Tetragonal VIr4Fe3 from first principles

VIr4Fe3 was modelled from VPt4Ni3 (I4/mmm) by replacing Pt by Ir, then replacing Ni by Fe.

Method
r2SCAN: meta-GGA DFT (our DFT code), gave the structure
PBEsol: plane-wave DFT (our DFT code), relaxed for itself
PET-OMat-S: machine-learned potential, relaxed for itself

Computing times, on virtual CPUs of a shared AMD EPYC server
Method | k-points | One run
r2SCAN (our DFT code) | 10×10×10 | 3.1 min on 1 CPU
PBEsol (our DFT code) | 10×10×10 | 92 s on 1 CPU
v2-sregTM (VASP) | 10×10×10 | not given
r2SCAN (our DFT code, second run) | 10×10×10 | 98 s on 1 CPU
PET-OMat-S | n/a | under 1 s on 1 CPU
One run is the wall time to compute the 8-atom cell from scratch, at fixed geometry with those k-points, plus any analysis of its bands, orbitals and charges, which differs between methods.

r2SCAN tends to overstate a metal's moments. The density of states is a broadened average over interpolated bands, and can be 20% or more from the value at the Fermi level itself. Bulk VIr4Fe3 was computed with parallel spins. At its relaxed geometry under PBEsol, the lower of two antiparallel starts ends about 25 meV per magnetic atom lower, so the moment, gap and stability given are not the ground state's. That test may not hold for r2SCAN, which finds much larger moments.

Structure
The crystal is tetragonal (I4/mmm). Its primitive cell in POSCAR format:
VIr4Fe3
1.0
0 -3.9402 0
-3.9402 0 0
1.9701 -1.9701 -6.9581
V Fe Ir
1 3 4
Direct
0 0 0
0.5 0.5 0
0.2508 0.7492 0.4983
0.7492 0.2508 0.5017
0.6255 0.8745 0.749
0.3745 0.1255 0.251
0.1255 0.3745 0.749
0.8745 0.6255 0.251

Stability
At 0 K, PBEsol finds no imaginary vibration at the zone centre.

Properties
Formation energy (eV/atom): PBEsol gives −0.207, PET-OMat-S gives −0.221
Spin moment per atom (μB): PBEsol gives 0.65
Volume per atom (Å³): PBEsol gives 12.67, PET-OMat-S gives 13.23
Bulk modulus (GPa): PBEsol gives 262, PET-OMat-S gives 156
Density of states at E_F (states/eV per atom): PBEsol gives 1.02

v2-sregTM in the program VASP disagrees on the spin moment per atom, giving 0.97 μB. Local-orbital LDA in the program SIESTA disagrees on the spin moment per atom, giving 0.88 μB. The hybrid HSEsol in our DFT code has no result, as its electronic state failed the program's own checks.